Relaxed structures: Hf2Ti2CN3

In Hf2Ti2CN3, one C atom in 4 was replaced by Si or S. All runs used one cell of 32 atoms, in which the atoms and the lattice relaxed.

Si substituting for C in Hf2Ti2CN3 (P4/mmm), 1 in 4, relaxed in r2SCAN (VASP):
{"group": "I4/mmm", "cell": {"a": 8.9, "c": 9.015}, "sites": [["C", "2b", 0, 0, 0.5], ["C", "4c", 0, 0.5, 0], ["Hf", "4d", 0, 0.5, 0.25], ["Hf", "4e", 0, 0, 0.2663], ["Hf", "8f", 0.25, 0.25, 0.25], ["N", "8h", 0.2474, 0.2474, 0.5], ["N", "16n", 0, 0.2514, 0.2533], ["Si", "2a", 0, 0, 0], ["Ti", "8i", 0, 0.2659, 0], ["Ti", "8j", 0, 0.2522, 0.5]]}

Si substituting for C in Hf2Ti2CN3 (P4/mmm), 1 in 4, relaxed in PBEsol (VASP):
{"group": "I4/mmm", "cell": {"a": 8.845, "c": 8.951}, "sites": [["C", "2b", 0, 0, 0.5], ["C", "4c", 0, 0.5, 0], ["Hf", "4d", 0, 0.5, 0.25], ["Hf", "4e", 0, 0, 0.2667], ["Hf", "8f", 0.25, 0.25, 0.25], ["N", "8h", 0.2477, 0.2477, 0.5], ["N", "16n", 0, 0.2511, 0.2528], ["Si", "2a", 0, 0, 0], ["Ti", "8i", 0, 0.2666, 0], ["Ti", "8j", 0, 0.2522, 0.5]]}
